Relaxed structures: Nb

The outermost plane of Nb on both faces of a (110) film of Nb was replaced by Ti, Ta or W. The film has 4 atoms in its cell. They relaxed, at the in-plane lattice that an earlier step gave it.

A (110) film of Nb, about 9 Å thick, with Ti for the outermost Nb, spin-polarized, relaxed in PBE (Quantum ESPRESSO):
4
Lattice="2.8637 0 0 -0.9546 2.6999 0 0 0 19.7927" pbc="T T F"
Ti 0.955 1.35 6.54
Nb 0 0 8.71
Nb 0.955 1.35 11.082
Ti 0 0 13.252

A (110) film of Nb, about 9 Å thick, with Ta for the outermost Nb, relaxed in PBE (Quantum ESPRESSO):
4
Lattice="2.8637 0 0 -0.9546 2.6999 0 0 0 19.7927" pbc="T T F"
Ta 0.955 1.35 6.476
Nb 0 0 8.713
Nb 0.955 1.35 11.08
Ta 0 0 13.317

A (110) film of Nb, about 9 Å thick, with W for the outermost Nb, relaxed in PBE (Quantum ESPRESSO):
4
Lattice="2.8637 0 0 -0.9546 2.6999 0 0 0 19.7927" pbc="T T F"
W 0.955 1.35 6.592
Nb 0 0 8.692
Nb 0.955 1.35 11.101
W 0 0 13.201
